Crystal record: Cu3In5Al (P3m1)

This crystal was modelled from Pt3In5Al (P3m1; itself made from PtIn2 by substitution) by replacing Pt by Cu.

How was it computed?
Structure relaxed by PBEsol in the program Quantum ESPRESSO. Relaxed separately: the machine-learned potential MACE-MPA-0.

Computing times, on virtual CPUs of a shared server
Method | k-points | One run
PBEsol (Quantum ESPRESSO) | 8×8×3 | 2.7 min on 8 CPUs
MACE-MPA-0 | n/a | under 1 s on 1 CPU
One run is the wall time to compute the 9-atom cell from scratch, at fixed geometry with those k-points, plus any analysis of its bands, orbitals and charges, which differs between methods.

The density of states is a broadened average over interpolated bands, and can be 20% or more from the value at the Fermi level itself.

Where are the atoms?
data_Cu3In5Al
_symmetry_space_group_name_H-M 'P3m1'
_symmetry_Int_Tables_number 156
_cell_length_a 4.366
_cell_length_b 4.366
_cell_length_c 10.624
_cell_angle_alpha 90
_cell_angle_beta 90
_cell_angle_gamma 120
loop_
_atom_site_label
_atom_site_fract_x
_atom_site_fract_y
_atom_site_fract_z
Al1 0.6667 0.3333 0.919
In1 0 0 0.754
In2 0.3333 0.6667 0.5856
In3 0.6667 0.3333 0.4189
In4 0 0 0.2478
In5 0.3333 0.6667 0.0721
Cu1 0 0 0.9954
Cu2 0.6667 0.3333 0.6765
Cu3 0.3333 0.6667 0.3308

What is known of its stability?
At 0 K, MACE-MPA-0 finds no imaginary vibration in a supercell of 36 atoms.

What does the calculation predict?
Property | PBEsol | MACE-MPA-0
Formation energy (eV/atom) | −0.032 | −0.004
Volume per atom (Å³) | 19.49 | 20.95
Bulk modulus (GPa) | n/a | 57
Density of states at E_F (states/eV per atom) | 0.33 | n/a

It has no band gap in PBEsol.